Mg6STe5 (Cm)

This crystal was built from Zn6STe5 (Cm; itself made from ZnTe by substitution) by replacing Zn by Mg.

The geometry is from PBE (VASP, 450 eV cutoff) under symmetry constraints. Values from the machine-learned potential PET-OMat-S follow a separate relaxation.

Computing times, on virtual CPUs of a shared server
Method | k-points | One run
PBE (VASP) | 6×6×3 | 5.5 min on 1 CPU
PET-OMat-S | n/a | under 1 s on 1 CPU
One run is the wall time to compute the 12-atom cell from scratch, at fixed geometry with those k-points, plus any analysis of its bands, orbitals and charges, which differs between methods.

Spin-orbit coupling is left out of the properties listed below, though the crystal holds Te. The formation energy's elemental references include the S8 molecule.

The crystal is monoclinic (Cm). Its primitive cell in extended XYZ format, in Å:
12
Lattice="0 0 -4.5104 2.2253 -8.0016 2.2552 -10.7138 -0.061 0" pbc="T T T"
S -6.936 -0.27 0
Mg -0.972 -0.916 -2.255
Mg -7.226 -1.53 -2.255
Mg -6.392 -6.41 -2.255
Mg -2.455 -7.212 -2.255
Mg -3.797 -3.575 0
Mg 0.704 -4.5 0
Te -9.687 -2.929 -2.255
Te -5.425 -3.75 -2.255
Te -2.587 -1.084 0
Te -1.911 -5.635 0
Te -8.039 -6.579 0

Property | PBE | PET-OMat-S
Band gap (eV) | 1.99 | n/a
Formation energy (eV/atom) | −0.943 | −0.948
Volume per atom (Å³) | 32.27 | 32.32
Bulk modulus (GPa) | n/a | 36
Harmonic-mean electron mass (m_e) | 0.216 | n/a
Harmonic-mean hole mass (m_e) | 0.53 | n/a

In PBE the gap is direct; the valence edge is mainly Te p; the conduction edge is mainly Mg s and Te s.

At 0 K, PET-OMat-S finds no imaginary vibration in a supercell of 48 atoms.